Monoclinic CuCo2GaO4 from first principles

The starting structure is that of PdCoO2 (R-3m), with Pd replaced by equal parts of Cu and Ga in one ordered arrangement.

VASP relaxed the cell in LDA, with PBE PAW potentials (O, Co, Cu, Ga_d), a 520 eV cutoff, Gaussian smearing of 0.1 eV. A copy was also relaxed with the machine-learned potential PET-MAD-S 1.6.

Computing times, on virtual CPUs of a shared server
Method | k-points | One run
LDA (VASP) | 13×8×13 | 2.9 min on 4 CPUs
PET-MAD-S 1.6 | n/a | under 1 s on 1 CPU
One run is the wall time to compute the 8-atom cell from scratch, at fixed geometry with those k-points, plus any analysis of its bands, orbitals and charges, which differs between methods.

A machine-learned potential finds that this structure, once disturbed, distorts and gains at least 12 meV per atom. The properties listed below are for a state with no moment on Co. The density of states is a broadened average over interpolated bands, and can be 20% or more from the value at the Fermi level itself. The k-mesh alone can make changes of about 3% in the density of states, so its trend here is hardly resolved.

{"space_group": "C2/m (No. 12)", "abc_angstrom": [11.721, 2.773, 4.82], "angles": [90, 97.43, 90], "sites": [["O", "4i", 0.3363, 0, 0.4481], ["O", "4i", 0.1702, 0, 0.0626], ["Co", "4i", 0.2483, 0, 0.748], ["Cu", "2d", 0, 0.5, 0.5], ["Ga", "2a", 0, 0, 0]]}

At 0 K, PET-MAD-S 1.6 finds it unstable, with imaginary vibration at the zone centre (down to 51i cm⁻¹).

Property | LDA | PET-MAD-S 1.6
Formation energy (eV/atom) | −1.228 | n/a
Volume per atom (Å³) | 9.71 | 10.04
Bulk modulus (GPa) | n/a | 178
Density of states at E_F (states/eV per atom) | 0.31 | n/a

It has no band gap in LDA.